Relaxed structures from a DFT study of interstitial As in Pb2ZrTiO6 (R3m)

They can include metastable forms and reference structures, such as a clean host or a free molecule. Learned potentials proposed many of the starting structures, and made any amorphous part.

A periodic cell (1 As, 36 O, 12 Pb, 6 Ti and 6 Zr atoms, net moment 1 μB), relaxed in HSE06:
61
Lattice="5.7339 -6.621 -4.7477 -2.867 8.2762 -4.7477 5.7339 6.621 4.7477" pbc="T T T"
O 3.036 0.123 -7.639
O 4.225 2.556 -7.506
Ti 2.885 1.789 -6.231
O 5.884 -1.57 -5.399
O 4.385 0.863 -5.352
O 4.387 5.582 -5.409
O 1.494 5.925 -5.319
O 7.142 5.893 -5.178
O 1.649 0.842 -5.109
O 2.969 3.255 -5.135
Pb 5.551 3.435 -4.856
Zr 5.73 0.05 -3.996
Zr 8.604 4.919 -3.961
As 4.372 7.569 -3.981
Zr 2.83 5.106 -3.922
O 4.254 -0.919 -2.928
O -1.21 4.181 -2.901
O 4.297 9.077 -2.889
O 1.525 9.209 -2.901
O 7.131 -0.949 -2.755
O 5.768 1.749 -2.794
O 0.138 1.784 -2.813
O 1.576 4.016 -2.776
O 7.259 3.983 -2.804
O 4.521 4.244 -2.841
O 7.23 9.039 -2.788
Pb 2.541 1.815 -2.737
Pb 8.252 1.723 -2.565
Pb -0.23 6.584 -2.625
Pb 5.723 -3.016 -2.499
O 2.631 6.486 -2.481
Pb 6.156 6.387 -2.337
Ti 8.676 -1.757 -1.723
Ti -0.041 3.322 -1.562
Ti 2.717 -1.642 -1.526
Ti 5.667 3.353 -1.472
Ti 2.771 8.249 -1.491
Pb 5.184 0.222 -0.758
Pb 2.635 4.974 -0.568
O 3.084 10.068 -0.598
O 2.761 0.013 -0.49
O 7.132 2.497 -0.497
O 1.418 2.619 -0.509
O 4.294 2.595 -0.541
O 10.08 2.58 -0.523
O 4.508 7.575 -0.48
O 4.341 12.538 -0.47
O 8.467 0 -0.415
O 5.778 4.906 -0.348
O 1.586 7.563 -0.212
Pb 5.521 9.75 -0.248
Pb 2.776 14.74 -0.072
Pb 8.492 5.156 -0.024
Zr 2.753 1.667 0.824
Zr 8.73 1.839 0.821
Zr 5.609 6.601 0.917
O 3.046 3.43 1.905
O 7.283 5.812 1.926
Pb 5.622 2.985 2.016
O 8.548 3.416 1.977
O 4.202 5.915 2.117

A periodic cell (1 As, 36 O, 12 Pb, 6 Ti and 6 Zr atoms, charge +5), relaxed in DD-RSH-CAM:
61
Lattice="5.7339 -6.621 -4.7477 -2.867 8.2762 -4.7477 5.7339 6.621 4.7477" pbc="T T T"
O 4.265 2.305 -7.612
Ti 2.902 1.776 -6.243
O 4.351 0.82 -5.324
O 7.123 5.67 -5.318
O 1.433 5.802 -5.276
O 5.788 -1.736 -5.209
O 3.017 3.326 -5.24
O 4.293 6.067 -5.08
Pb 5.638 3.444 -4.747
As 4.067 7.628 -4.265
Zr 5.803 0.018 -4.065
Zr 2.738 4.877 -3.914
Zr 8.536 4.999 -3.946
O 4.31 8.904 -3.053
O 3.105 6.818 -3.018
O 0.139 1.792 -2.862
O 7.13 3.989 -2.858
O 7.254 -0.946 -2.834
O 1.589 -0.743 -2.819
O 4.429 4.108 -2.804
O 8.609 6.655 -2.814
O 7.277 9.076 -2.81
O 4.424 -0.81 -2.709
O 5.824 1.62 -2.708
O 1.441 4.16 -2.656
O 1.561 9.194 -2.712
Pb 2.482 1.681 -2.573
Pb -0.304 6.638 -2.636
Pb 5.561 -3.005 -2.51
Pb 8.381 1.861 -2.484
Pb 6.039 6.698 -2.259
Ti 8.668 -1.676 -1.76
Ti 2.76 -1.711 -1.471
Ti -0.106 3.338 -1.54
Ti 5.731 3.466 -1.507
Ti 2.819 8.301 -1.495
Pb 5.135 0.408 -0.992
O 4.443 7.569 -0.556
O 3.077 9.919 -0.59
O 3.041 0.041 -0.528
O 4.457 2.44 -0.48
O 10.111 2.375 -0.538
O 1.492 2.512 -0.519
O 7.256 2.573 -0.548
O 5.859 5.016 -0.506
O 1.592 7.405 -0.541
O 7.299 7.444 -0.501
Pb 2.57 4.74 -0.364
O 4.356 12.527 -0.413
O 8.406 -0.111 -0.332
Pb 8.466 5.227 -0.053
Pb 5.508 9.812 -0.122
Pb 11.376 0.075 -0.002
Zr 8.681 1.873 0.835
Zr 2.828 1.627 0.921
Zr 5.618 6.628 0.933
O 2.92 3.4 1.932
O 4.395 10.7 1.924
O 8.66 3.479 1.978
O 4.25 5.836 2.116
Pb 5.511 3.127 2.207

A periodic cell (1 As, 36 O, 12 Pb, 6 Ti and 6 Zr atoms, charge +4, net moment 1 μB), relaxed in DD-RSH-CAM:
61
Lattice="5.7339 -6.621 -4.7477 -2.867 8.2762 -4.7477 5.7339 6.621 4.7477" pbc="T T T"
O 4.273 2.332 -7.587
Ti 2.892 1.793 -6.247
O 4.358 0.806 -5.352
O 7.163 5.678 -5.334
O 1.459 5.848 -5.293
O 5.804 -1.728 -5.237
O 3.004 3.308 -5.211
O 4.356 6.003 -5.05
Pb 2.79 -1.385 -4.772
Pb 5.637 3.451 -4.723
As 4.09 7.612 -4.24
Zr 5.805 0.042 -4.061
Zr 2.742 4.894 -3.922
Zr 8.556 4.994 -3.94
O 4.363 8.889 -2.977
O 0.146 1.781 -2.856
O 3.153 6.765 -2.941
O 4.366 -0.863 -2.848
O 7.223 -0.924 -2.79
O 5.841 1.71 -2.837
O 4.423 4.115 -2.796
O 7.139 4.053 -2.831
O 8.624 6.679 -2.848
O 7.303 9.096 -2.802
O 1.573 9.171 -2.751
O 1.456 4.14 -2.669
Pb 2.471 1.697 -2.572
Pb -0.282 6.695 -2.623
Pb 5.563 -2.972 -2.535
Pb 8.352 1.874 -2.479
Pb 6.066 6.647 -2.257
Ti 8.667 -1.683 -1.732
Ti 2.737 -1.702 -1.474
Ti -0.104 3.35 -1.535
Ti 5.695 3.465 -1.493
Ti 2.835 8.281 -1.504
Pb 5.099 0.414 -1.004
O 7.214 2.519 -0.552
O 1.592 7.369 -0.585
O 3.056 9.902 -0.584
O 2.905 0.013 -0.506
O 10.1 2.403 -0.532
O 1.477 2.522 -0.517
O 4.39 2.564 -0.456
O 5.842 5.025 -0.508
O 7.307 7.444 -0.5
O 4.437 7.569 -0.523
Pb 2.598 4.747 -0.384
O 4.354 12.474 -0.445
O 8.483 -0.14 -0.296
Pb 5.501 9.791 -0.131
Pb 11.385 0.07 0
Zr 8.676 1.853 0.842
Zr 2.826 1.641 0.913
Zr 5.613 6.616 0.936
O 7.306 5.852 1.923
O 4.401 10.689 1.911
O 2.892 3.401 1.953
O 8.638 3.452 1.98
O 4.237 5.821 2.099
Pb 5.519 3.124 2.216

A periodic cell (1 As, 36 O, 12 Pb, 6 Ti and 6 Zr atoms, charge +3), relaxed in DD-RSH-CAM:
61
Lattice="5.7339 -6.621 -4.7477 -2.867 8.2762 -4.7477 5.7339 6.621 4.7477" pbc="T T T"
O 4.236 2.385 -7.568
Ti 2.862 1.818 -6.257
O 4.41 5.627 -5.389
O 5.869 -1.616 -5.333
O 4.293 0.793 -5.327
O 7.17 5.756 -5.344
O 1.501 5.909 -5.279
O 2.914 3.276 -5.195
Pb 2.757 -1.378 -4.763
Pb 5.538 3.512 -4.821
Pb 8.452 8.175 -4.776
Zr 5.725 0.037 -4.018
Zr 8.579 4.906 -3.993
As 4.407 7.668 -4.046
Zr 2.782 5.052 -3.862
O 4.354 9.045 -2.97
O 0.135 1.802 -2.864
O 8.545 6.676 -2.892
O 7.218 -0.911 -2.809
O 4.349 -0.813 -2.759
O 1.484 4.091 -2.757
O 4.412 4.122 -2.819
O 7.093 4.135 -2.849
O 7.268 9.113 -2.823
O 5.84 1.667 -2.677
O 1.542 9.191 -2.73
Pb 2.522 1.805 -2.625
Pb -0.303 6.564 -2.61
Pb 8.306 1.653 -2.533
O 2.752 6.648 -2.536
Pb 5.68 -3.026 -2.42
Pb 6.169 6.403 -2.282
Ti 8.661 -1.794 -1.767
Ti -0.068 3.35 -1.579
Ti 2.731 -1.657 -1.501
Ti 5.722 3.335 -1.496
Ti 2.738 8.199 -1.454
Pb 5.173 0.251 -0.846
O 1.52 2.58 -0.557
O 3.074 9.973 -0.603
O 2.967 0.049 -0.525
O 4.447 2.472 -0.466
O 10.146 2.515 -0.535
O 7.253 2.586 -0.544
O 5.826 5.008 -0.525
O 7.251 7.414 -0.538
O 4.37 7.606 -0.467
O 8.527 -0.02 -0.38
Pb 2.611 4.828 -0.433
O 4.361 12.575 -0.409
O 1.527 7.603 -0.302
Pb 5.526 9.737 -0.216
Zr 8.765 1.949 0.824
Zr 2.784 1.611 0.867
Zr 5.593 6.624 0.923
O 3.01 3.417 1.82
O 7.302 5.859 1.923
O 4.449 10.78 1.894
O 8.625 3.495 2.003
Pb 5.551 3.011 2.117
O 4.214 5.88 2.08

A periodic cell (1 As, 36 O, 12 Pb, 6 Ti and 6 Zr atoms, charge +2, net moment 1 μB), relaxed in DD-RSH-CAM:
61
Lattice="5.7339 -6.621 -4.7477 -2.867 8.2762 -4.7477 5.7339 6.621 4.7477" pbc="T T T"
O 4.236 2.444 -7.543
Ti 2.868 1.821 -6.232
O 5.864 -1.602 -5.361
O 4.402 5.622 -5.409
O 4.32 0.821 -5.338
O 7.167 5.795 -5.296
O 1.51 5.929 -5.297
O 2.933 3.29 -5.178
Pb 5.545 3.48 -4.81
Pb 8.459 8.152 -4.78
Pb 2.775 -1.397 -4.74
Zr 5.729 0.047 -4.006
Zr 8.591 4.896 -3.993
As 4.416 7.628 -4.019
Zr 2.8 5.077 -3.876
O 4.302 -0.854 -2.853
O 8.66 6.685 -2.907
O 4.344 9.057 -2.939
O 7.188 -0.925 -2.811
O 0.14 1.799 -2.847
O 1.523 4.083 -2.759
O 7.163 4.073 -2.837
O 4.452 4.183 -2.828
O 7.267 9.084 -2.817
O 1.549 9.18 -2.761
O 5.816 1.714 -2.746
Pb 2.51 1.802 -2.645
Pb -0.319 6.58 -2.61
Pb 8.281 1.704 -2.518
O 2.742 6.629 -2.503
Pb 5.696 -3.019 -2.443
Pb 6.19 6.383 -2.292
Ti 8.665 -1.784 -1.747
Ti -0.067 3.349 -1.572
Ti 2.721 -1.654 -1.508
Ti 5.701 3.344 -1.477
Ti 2.743 8.203 -1.468
Pb 5.172 0.239 -0.826
O 3.071 9.975 -0.614
O 2.873 0.025 -0.503
O 4.39 2.532 -0.481
O 10.121 2.542 -0.533
O 1.494 2.596 -0.544
O 7.209 2.551 -0.534
Pb 2.618 4.838 -0.458
O 7.298 7.459 -0.466
O 4.384 7.605 -0.466
O 8.52 -0.011 -0.404
O 5.793 4.965 -0.445
O 4.361 12.528 -0.448
O 1.534 7.613 -0.311
Pb 5.528 9.728 -0.225
Zr 8.751 1.906 0.831
Zr 2.771 1.622 0.856
Zr 5.589 6.612 0.921
O 3.021 3.417 1.846
O 7.287 5.845 1.928
O 4.473 10.769 1.871
O 8.601 3.471 1.986
Pb 5.571 2.997 2.083
O 4.209 5.881 2.083

A periodic cell (1 As, 36 O, 12 Pb, 6 Ti and 6 Zr atoms, charge +1), relaxed in DD-RSH-CAM:
61
Lattice="5.7339 -6.621 -4.7477 -2.867 8.2762 -4.7477 5.7339 6.621 4.7477" pbc="T T T"
O 4.232 2.529 -7.511
Ti 2.875 1.818 -6.209
O 5.862 -1.582 -5.386
O 4.402 5.59 -5.433
O 4.345 0.853 -5.346
O 1.518 5.943 -5.311
O 7.157 5.857 -5.223
O 1.601 0.892 -5.141
O 2.956 3.296 -5.149
Pb 5.541 3.436 -4.831
Pb 8.492 8.116 -4.802
Zr 5.712 0.043 -3.988
Zr 8.603 4.896 -3.996
As 4.398 7.573 -3.979
Zr 2.847 5.139 -3.895
O 4.261 -0.89 -2.917
O -1.224 4.16 -2.902
O 8.769 6.709 -2.928
O 4.315 9.063 -2.916
O 7.155 -0.951 -2.808
O 5.777 1.75 -2.79
O 0.149 1.812 -2.836
O 7.249 3.989 -2.834
O 1.585 4.088 -2.757
O 4.509 4.25 -2.826
O 7.256 9.054 -2.807
O 1.553 9.159 -2.783
Pb 2.515 1.825 -2.714
Pb -0.304 6.571 -2.613
Pb 5.718 -3.031 -2.469
Pb 8.248 1.744 -2.524
O 2.717 6.6 -2.419
Pb 6.203 6.356 -2.344
Ti 8.673 -1.769 -1.731
Ti -0.063 3.336 -1.564
Ti 2.719 -1.645 -1.527
Ti 5.674 3.346 -1.47
Ti 2.734 8.218 -1.463
Pb 5.192 0.201 -0.783
O 3.066 9.986 -0.622
O 2.797 -0.006 -0.466
O 7.163 2.535 -0.519
O 1.46 2.613 -0.523
O 4.343 2.575 -0.498
O 10.093 2.565 -0.539
Pb 2.622 4.865 -0.507
O 4.391 7.615 -0.455
O 4.358 12.495 -0.495
O 8.466 -0.012 -0.421
O 5.761 4.929 -0.359
O 1.53 7.645 -0.288
Pb 5.532 9.729 -0.235
Pb 8.477 5.166 0.007
Zr 2.758 1.636 0.843
Zr 8.743 1.849 0.831
Zr 5.583 6.603 0.911
O 3.055 3.414 1.882
O 7.276 5.837 1.932
Pb 5.606 2.981 2.018
O 8.574 3.443 1.958
O 4.211 5.893 2.106

A periodic cell (1 As, 36 O, 12 Pb, 6 Ti and 6 Zr atoms, net moment 1 μB), relaxed in DD-RSH-CAM:
61
Lattice="5.7339 -6.621 -4.7477 -2.867 8.2762 -4.7477 5.7339 6.621 4.7477" pbc="T T T"
O 4.152 2.342 -7.616
Ti 2.866 1.607 -6.293
O 2.703 3.388 -5.361
O 1.491 5.961 -5.365
O 5.603 -1.633 -5.295
O 4.319 5.806 -5.25
O 7.114 5.833 -5.306
O 4.111 0.877 -5.202
Pb 3.098 -1.558 -5.081
Pb 0.102 3.232 -4.847
Pb 5.751 3.261 -4.798
As -1.317 6.886 -4.477
Zr 2.896 4.997 -3.917
Zr 8.48 4.971 -3.874
Zr 5.813 0.018 -3.822
O 7.156 9.096 -2.993
O 3.048 -3.195 -2.9
O 4.22 -0.842 -2.947
O 6.97 4.028 -2.903
O 1.222 4.218 -2.867
O 1.434 9.107 -2.914
O 7.23 -0.883 -2.795
O 5.556 1.738 -2.778
O 4.301 4.112 -2.848
O 2.727 6.734 -2.809
O 4.16 9.172 -2.693
Pb 3.091 1.686 -2.577
Pb 5.56 -3.439 -2.486
Pb 8.622 1.907 -2.504
O 8.177 6.554 -2.431
Pb 5.844 6.733 -2.425
Pb 0.403 6.526 -2.324
Ti 2.955 -1.628 -1.751
Ti 8.477 -1.636 -1.481
Ti 0.028 3.337 -1.548
Ti 5.681 3.427 -1.458
Ti 2.908 8.348 -1.459
O 3.308 0.385 -0.771
O 4.347 12.042 -0.778
O 8.597 0.013 -0.55
O 9.957 2.528 -0.59
O 7.095 2.58 -0.552
O 5.729 5.116 -0.606
O 1.302 2.537 -0.528
O 1.355 7.546 -0.465
O 4.173 7.56 -0.453
O 6.973 7.713 -0.488
O 2.604 9.933 -0.516
Pb 10.936 0.343 -0.372
O 4.271 2.809 -0.448
Pb 5.49 -0.007 -0.106
Pb 3.028 4.948 0.013
Zr 2.749 1.654 0.84
Zr 8.396 1.735 0.877
Zr 5.791 6.655 0.912
O 2.872 3.399 1.897
O 4.255 5.708 1.867
O 7.274 5.828 1.946
O 5.623 8.423 1.933
O 4.152 10.673 1.948
Pb 5.41 3.275 2.272

A periodic cell (1 As, 36 O, 12 Pb, 6 Ti and 6 Zr atoms, charge -1), relaxed in DD-RSH-CAM:
61
Lattice="5.7339 -6.621 -4.7477 -2.867 8.2762 -4.7477 5.7339 6.621 4.7477" pbc="T T T"
O 1.668 2.541 -7.581
O 4.346 2.403 -7.529
Pb 2.709 4.859 -7.155
Ti 2.844 1.6 -6.25
O 4.281 0.713 -5.421
O 5.724 -1.669 -5.3
O 1.384 5.591 -5.28
O 7.219 5.692 -5.346
O 3.007 3.236 -5.241
O 4.364 5.795 -5.234
Pb 5.51 3.195 -4.938
Pb 2.992 -1.801 -4.788
Pb 2.503 7.944 -4.717
Zr 5.808 -0.081 -3.878
Zr 8.461 4.925 -3.878
Zr 2.806 4.932 -3.823
O 5.312 1.759 -3.201
O 4.389 4.162 -2.896
O 8.637 6.728 -2.939
O 1.6 9.127 -2.871
O 3.129 -3.229 -2.823
O 4.298 -0.865 -2.807
Pb 9.03 1.73 -2.793
O 1.376 4.04 -2.796
O 7.289 -0.708 -2.666
O 7.078 4.1 -2.736
O 2.974 6.606 -2.651
O 4.368 9.013 -2.727
Pb 3.079 1.544 -2.483
Pb -0.243 6.55 -2.452
Pb 5.49 6.731 -2.46
Pb 2.722 11.445 -2.463
Ti 5.601 3.509 -1.582
Ti 2.789 -1.732 -1.537
Ti 0.099 3.269 -1.453
Ti 8.59 -1.654 -1.402
Ti 2.849 8.253 -1.446
As 6.932 1.567 -1.091
O 2.952 -0.055 -0.561
O 10.022 2.526 -0.604
O 4.16 2.632 -0.62
O 5.5 5.111 -0.57
O 4.367 12.362 -0.562
O 1.454 7.515 -0.504
O 4.316 7.531 -0.488
O 7.216 7.458 -0.548
O 2.915 9.909 -0.527
O 1.347 2.479 -0.426
O 8.979 -0.26 -0.269
Pb 11.364 -0.072 -0.056
O 7.034 3.024 0.021
Pb 3.051 4.97 0.039
Pb 5.657 10.033 -0.042
Zr 8.617 1.602 0.906
Zr 2.823 1.674 0.873
Zr 5.846 6.611 0.88
O 4.386 10.76 1.831
O 2.958 3.422 1.885
O 7.306 5.64 1.874
O 4.284 5.808 1.913
O 5.785 8.352 1.94

A periodic cell (1 As, 36 O, 12 Pb, 6 Ti and 6 Zr atoms, charge -2, net moment 1 μB), relaxed in DD-RSH-CAM:
61
Lattice="5.7339 -6.621 -4.7477 -2.867 8.2762 -4.7477 5.7339 6.621 4.7477" pbc="T T T"
O 4.324 2.395 -7.481
Pb 2.638 4.824 -7.177
Ti 2.931 1.632 -6.084
O 1.472 5.547 -5.385
O 5.778 -1.684 -5.258
O 4.338 0.842 -5.153
O 2.925 3.269 -5.228
O 4.364 5.935 -5.174
O 1.639 0.776 -5.094
O 7.191 5.966 -5.066
Pb 5.859 3.143 -4.815
Pb 0.259 3.489 -4.719
Pb 8.387 8.111 -4.682
Zr 5.804 -0.093 -3.899
Zr 8.646 4.882 -3.809
Zr 3.003 5.211 -3.764
O 1.994 7.015 -3.502
O 4.1 8.986 -2.958
O 6.003 1.703 -2.878
O 1.533 9.378 -2.888
O 1.803 -1.026 -2.771
O 7.488 -0.719 -2.847
O 4.471 3.928 -2.841
O 1.549 4.064 -2.847
O 8.665 6.71 -2.763
O 7.245 9.033 -2.757
O 4.493 -0.965 -2.699
O 7.162 4.132 -2.709
O 0.26 1.671 -2.602
Pb 2.902 2.073 -2.501
Pb -0.241 6.546 -2.468
Pb 8.484 1.508 -2.418
Pb 2.697 11.373 -2.404
Pb 5.952 6.595 -2.253
O 3.62 6.261 -2.087
Ti 2.583 8.026 -2.04
Ti 5.802 3.374 -1.485
Ti 2.902 -1.665 -1.381
Ti 8.659 -1.714 -1.421
Ti -0.006 3.254 -1.401
O 1.263 7.482 -0.804
O 4.419 2.467 -0.567
O 8.772 0.053 -0.523
Pb 5.463 0.174 -0.463
O 1.536 2.578 -0.487
O 7.25 2.55 -0.47
O 2.607 10.142 -0.501
O 3.019 -0.057 -0.448
O 10.15 2.523 -0.422
O 5.833 4.933 -0.447
O 4.458 12.395 -0.407
As 4.185 7.782 -0.229
Pb 8.651 4.716 0.03
Pb 3.133 5.098 0.011
Zr 8.505 1.534 0.923
Zr 2.739 1.709 0.905
Zr 5.997 6.55 1.2
O 8.765 3.303 1.898
O 4.493 10.646 1.948
O 2.984 3.401 2.11
O 4.508 5.634 2.137

A periodic cell (1 As, 36 O, 12 Pb, 6 Ti and 6 Zr atoms, charge -3), relaxed in DD-RSH-CAM:
61
Lattice="5.7339 -6.621 -4.7477 -2.867 8.2762 -4.7477 5.7339 6.621 4.7477" pbc="T T T"
O 2.947 0.131 -7.459
O 4.38 2.402 -7.473
Pb 2.607 4.762 -7.227
Ti 2.923 1.626 -6.078
O 1.491 5.578 -5.448
O 5.787 -1.675 -5.273
O 3 3.305 -5.256
O 4.37 0.882 -5.15
O 4.392 5.938 -5.174
O 4.421 -4.068 -5.14
O -1.258 5.812 -5.122
O 1.658 0.846 -5.028
O 7.203 6.028 -5.026
Pb 5.792 3.117 -4.838
Pb 0.098 3.479 -4.708
Pb 8.374 8.131 -4.691
Zr 5.83 -0.112 -3.9
Zr 2.952 5.143 -3.861
Zr 8.583 4.93 -3.785
O 1.965 6.972 -3.534
O 4.145 8.884 -2.957
O 6.036 1.683 -2.89
O 4.484 3.858 -2.882
O 1.593 9.333 -2.909
O 1.79 -1.029 -2.785
O 7.497 -0.737 -2.83
O 1.543 4.014 -2.849
O 7.273 9.088 -2.752
O 4.48 -0.948 -2.743
O 7.187 4.102 -2.659
O 0.292 1.644 -2.487
Pb 2.878 2.036 -2.497
Pb -0.243 6.56 -2.474
Pb 8.506 1.586 -2.446
Pb 2.676 11.382 -2.389
O 3.581 6.135 -2.206
Pb 5.811 6.652 -2.196
Ti 2.615 7.93 -2.079
Ti 5.785 3.366 -1.501
Ti 2.895 -1.664 -1.395
Ti 8.653 -1.69 -1.424
Ti 0.015 3.256 -1.386
O 1.302 7.448 -0.827
O 4.416 2.441 -0.573
O 3.032 -0.044 -0.477
O 8.795 0.064 -0.516
Pb 5.448 0.151 -0.477
O 5.807 4.911 -0.457
O 2.595 10.232 -0.477
O 1.536 2.598 -0.435
O 7.216 2.551 -0.415
As 4.182 7.83 -0.17
Pb 3.201 5.167 -0.054
Pb 8.617 4.716 0.036
Zr 8.484 1.534 0.905
Zr 2.778 1.724 0.913
Zr 5.973 6.588 1.219
O 8.75 3.307 1.891
O 4.48 10.646 1.944
O 3.062 3.371 2.158
O 4.526 5.64 2.166

A periodic cell (1 As, 36 O, 12 Pb, 6 Ti and 6 Zr atoms, net moment 1 μB), relaxed in DD-RSH-CAM:
61
Lattice="5.7339 -6.621 -4.7477 -2.867 8.2762 -4.7477 5.7339 6.621 4.7477" pbc="T T T"
O 3.038 0.112 -7.651
O 4.227 2.52 -7.534
Ti 2.889 1.798 -6.227
O 5.877 -1.586 -5.399
O 4.375 0.852 -5.361
O 4.388 5.595 -5.401
O 1.504 5.938 -5.33
O 2.991 3.268 -5.157
O 7.144 5.883 -5.196
O 1.656 0.863 -5.123
Pb 5.551 3.447 -4.827
Pb 8.519 8.122 -4.78
Pb 2.765 -1.437 -4.748
Zr 5.735 0.062 -3.994
Zr 8.605 4.915 -3.973
As 4.392 7.58 -3.979
Zr 2.822 5.113 -3.915
O 4.259 -0.918 -2.933
O -1.222 4.17 -2.898
O 4.518 4.234 -2.85
O 4.305 9.079 -2.898
O 1.529 9.22 -2.915
O 7.124 -0.959 -2.758
O 0.136 1.778 -2.816
O 5.787 1.754 -2.805
O 1.57 4.018 -2.789
O 7.254 3.988 -2.821
O 7.236 9.043 -2.8
Pb 2.525 1.826 -2.715
Pb -0.255 6.581 -2.603
Pb 5.727 -2.993 -2.486
Pb 8.228 1.753 -2.539
O 2.65 6.471 -2.467
Pb 6.173 6.392 -2.307
Ti 8.67 -1.764 -1.722
Ti -0.047 3.323 -1.565
Ti 2.718 -1.641 -1.527
Ti 5.664 3.359 -1.466
Ti 2.775 8.243 -1.491
Pb 5.172 0.234 -0.754
Pb 2.608 4.981 -0.57
O 3.093 10.055 -0.602
O 2.775 0.008 -0.496
O 7.142 2.511 -0.513
O 1.422 2.6 -0.537
O 4.309 2.597 -0.534
O 10.085 2.578 -0.528
O 4.512 7.577 -0.478
O 4.35 12.539 -0.472
O 8.463 -0.003 -0.411
O 5.774 4.908 -0.357
O 1.578 7.533 -0.247
Pb 5.521 9.725 -0.216
Zr 2.748 1.667 0.825
Zr 8.739 1.852 0.83
Zr 5.594 6.591 0.925
O 3.024 3.413 1.915
O 7.284 5.819 1.921
Pb 5.595 2.969 2.043
O 8.56 3.43 1.969
O 4.196 5.892 2.104

A periodic cell (36 O, 12 Pb, 6 Ti and 6 Zr atoms), relaxed in DD-RSH-CAM:
60
Lattice="5.7339 -6.621 -4.7477 -2.867 8.2762 -4.7477 5.7339 6.621 4.7477" pbc="T T T"
O 4.239 2.414 -7.638
Ti 2.817 1.645 -6.233
O 5.666 -1.657 -5.332
O 4.281 0.835 -5.341
O 2.893 3.31 -5.333
O 1.45 5.808 -5.343
O 4.338 5.807 -5.309
O 7.177 5.798 -5.343
Pb 2.959 -1.663 -4.733
Pb 5.605 3.291 -4.739
Pb 2.843 8.264 -4.732
Pb 8.573 8.259 -4.73
Zr 5.799 -0.013 -3.876
Zr 2.788 4.947 -3.857
Zr 8.514 4.95 -3.864
O 7.269 -0.902 -2.867
O 4.231 -0.84 -2.914
O 5.626 1.747 -2.888
O 1.297 4.086 -2.865
O 4.341 4.11 -2.898
O 7.032 4.069 -2.864
O 2.897 6.719 -2.885
O 8.631 6.714 -2.882
O 4.246 9.029 -2.888
O 1.549 9.085 -2.886
O 7.277 9.071 -2.885
Pb 5.634 -3.335 -2.397
Pb 3.067 1.596 -2.421
Pb 8.77 1.636 -2.406
Pb -0.189 6.581 -2.426
Pb 5.553 6.601 -2.415
Ti 2.821 -1.673 -1.483
Ti 8.552 -1.659 -1.49
Ti 0.051 3.297 -1.48
Ti 5.787 3.311 -1.477
Ti 2.816 8.271 -1.488
O 2.912 -0.001 -0.589
O 8.638 -0.003 -0.588
O 4.303 2.487 -0.595
O 7.144 2.496 -0.555
O 10.036 2.489 -0.59
O 5.68 4.955 -0.58
O 4.279 7.45 -0.593
O 1.445 7.462 -0.566
O 7.178 7.462 -0.563
O 2.886 9.931 -0.586
O 1.4 2.502 -0.543
O 4.345 12.425 -0.549
Pb 2.964 4.948 0.013
Pb 5.599 9.917 0.015
Zr 2.853 1.643 0.876
Zr 8.59 1.646 0.884
Zr 5.791 6.614 0.884
O 4.235 5.763 1.836
O 4.331 10.729 1.847
O 2.956 3.4 1.87
O 8.688 3.407 1.866
O 7.267 5.72 1.883
O 5.642 8.371 1.87
Pb 5.596 3.296 2.338

A periodic cell (1 As, 36 O, 12 Pb, 6 Ti and 6 Zr atoms, charge +1), relaxed in r2SCAN:
61
Lattice="5.7339 -6.621 -4.7477 -2.867 8.2762 -4.7477 5.7339 6.621 4.7477" pbc="T T T"
O 3.042 0.12 -7.631
O 4.235 2.581 -7.451
Ti 2.858 1.79 -6.241
O 5.88 -1.567 -5.374
O 4.39 5.544 -5.442
O 4.351 0.855 -5.335
O 1.494 5.916 -5.301
O 7.136 5.888 -5.158
O 1.596 0.84 -5.111
O 2.932 3.272 -5.097
Pb 5.561 3.417 -4.918
Zr 5.705 0.035 -4.007
Zr 8.596 4.918 -3.982
As 4.365 7.532 -3.967
Zr 2.843 5.126 -3.927
O 4.25 -0.925 -2.903
O -1.213 4.185 -2.896
O 4.285 9.044 -2.881
O 7.157 -0.942 -2.781
O 5.753 1.741 -2.768
O 0.159 1.807 -2.826
Pb 2.565 1.813 -2.763
O 7.264 3.961 -2.801
O 4.513 4.268 -2.823
O 7.223 9.04 -2.784
O 1.533 9.151 -2.772
O 1.597 4.085 -2.725
Pb -0.256 6.591 -2.662
Pb 8.297 1.713 -2.571
Pb 5.705 -3.073 -2.535
Pb 6.192 6.349 -2.36
O 2.683 6.592 -2.413
Ti 8.658 -1.743 -1.73
Ti -0.039 3.344 -1.592
Ti 2.718 -1.642 -1.549
Ti 5.675 3.339 -1.513
Ti 2.727 8.258 -1.478
Pb 5.193 0.213 -0.787
O 3.086 10.013 -0.612
O 7.153 2.522 -0.476
O 1.444 2.615 -0.474
O 4.326 2.565 -0.482
O 10.092 2.553 -0.531
Pb 2.66 4.875 -0.521
O 4.391 7.625 -0.474
O 4.336 12.511 -0.462
O 2.774 -0.007 -0.45
O 8.463 -0.018 -0.419
O 5.769 4.914 -0.322
Pb 5.563 9.78 -0.292
O 1.544 7.678 -0.223
Pb 8.473 5.14 -0.073
Zr 2.753 1.653 0.825
Zr 8.715 1.828 0.804
Zr 5.602 6.628 0.879
O 3.107 3.422 1.883
O 7.262 5.833 1.941
Pb 5.643 3.039 1.959
O 8.546 3.407 1.987
O 4.238 5.944 2.154
Pb 5.621 6.467 4.614
